Crystal record: Ni3IrPt4 (I4/mmm)

Ni3IrPt4 was modelled from CoPt (P4/mmm) by replacing 75% of the Co by Ni in an ordered pattern, then replacing Co by Ir.

Structure relaxed by PBEsol in the program VASP. Also run on that structure: r2SCAN (VASP) and MS0 (VASP). Relaxed separately: the machine-learned potential SevenNet-l3i5.

Computing times, on virtual CPUs of a shared AMD EPYC server
Method | k-points | One run
PBEsol (VASP) | 10×10×10 | not given
r2SCAN (VASP) | 10×10×10 | not given
MS0 (VASP) | 10×10×10 | not given
SevenNet-l3i5 | n/a | 1.1 s on 1 CPU
PBEsol+DMFT (w2dynamics) | 10×10×10 | 18 min on 8 CPUs
One run is the wall time to compute the 8-atom cell from scratch, at fixed geometry with those k-points, plus any analysis of its bands, orbitals and charges, which differs between methods. DMFT's k-points and times are for primitive cells, which can have fewer atoms, and one run covers its bands and all the iterations of its loop.

MS0 is the first meta-GGA “made simple”. The density of states is a broadened average over interpolated bands, and can be 20% or more from the value at the Fermi level itself. Bulk Ni3IrPt4 was computed with parallel spins. At its relaxed geometry under PBEsol, one antiparallel start ends about 25 meV per magnetic atom higher, and no other order was tried.

The crystal is tetragonal (I4/mmm). Its primitive cell in JSON:
{"lattice_angstrom": [[2.6751, 2.6751, 3.7299], [-2.6751, 2.6751, -3.7299], [-2.6751, -2.6751, 3.7299]], "species": ["Ni", "Ni", "Ni", "Ir", "Pt", "Pt", "Pt", "Pt"], "fractional": [[0.0, 0.0, 0.0], [0.0, 0.5, 0.5], [0.5, 0.0, 0.5], [0.5, 0.5, 0.0], [0.5, 0.0, 0.0], [0.5, 0.5, 0.5], [0.0, 0.0, 0.5], [0.0, 0.5, 0.0]]}

Formation energy (eV/atom): PBEsol gives −0.035, SevenNet-l3i5 gives −0.054
Spin moment per atom (μB): PBEsol gives 0.36, r2SCAN gives 0.47, MS0 gives 0.52
Volume per atom (Å³): PBEsol gives 13.35, SevenNet-l3i5 gives 13.89
Bulk modulus (GPa): SevenNet-l3i5 gives 252
Density of states at E_F (states/eV per atom): PBEsol gives 1.53, r2SCAN gives 1.01, MS0 gives 0.70

It has no band gap in PBEsol, and the states at the Fermi level are mainly Ni d and Pt d. Dynamical mean-field theory (PBEsol+DMFT in w2dynamics; U = 8.5 eV and J = 0.93 eV on Ni d) describes the paramagnet at 600 K. Such results depend on U and J. The paramagnet is a Fermi liquid. It has a mass enhancement of 1.7 and no large unscreened d moment.

At 0 K, SevenNet-l3i5 finds no imaginary vibration in a supercell of 64 atoms.